Relaxed structures: MoSi2

Films of MoSi2 with (001) faces were cut to different thicknesses. Each has the bulk's composition, and bare surfaces. The in-plane lattice was held at the bulk's, and all atoms relaxed.

The (001) surface of MoSi2 (I4/mmm), 15.7 Å film, relaxed in PBEsol (VASP):
12
Lattice="3.1917 0 0 0 3.1917 0 0 0 27.3296" pbc="T T F"
Si 0 0 6.598
Mo 1.596 1.596 7.821
Si 0 0 9.097
Si 1.596 1.596 10.396
Mo 0 0 11.706
Si 1.596 1.596 12.994
Si 0 0 14.336
Mo 1.596 1.596 15.624
Si 0 0 16.934
Si 1.596 1.596 18.232
Mo 0 0 19.509
Si 1.596 1.596 20.732
